Relaxed structures: ZnS

In ZnS, every Zn atom was replaced by Mg or Hg. Each began in the structure of ZnS, and the atoms and the lattice relaxed within its symmetry.

MgS (P63mc), relaxed in LDA (VASP):
{"group": "P6_3mc", "cell": {"a": 3.972, "c": 12.846}, "sites": [["Mg", "2a", 0, 0, 0.4988], ["Mg", "2b", "1/3", "2/3", 0.2497], ["S", "2a", 0, 0, 0.188], ["S", "2b", "1/3", "2/3", 0.4384]]}

HgS (P63mc), relaxed in LDA (VASP):
{"group": "P6_3mc", "cell": {"a": 4.127, "c": 13.477}, "sites": [["Hg", "2a", 0, 0, 0.4999], ["Hg", "2b", "1/3", "2/3", 0.2498], ["S", "2a", 0, 0, 0.1875], ["S", "2b", "1/3", "2/3", 0.4378]]}
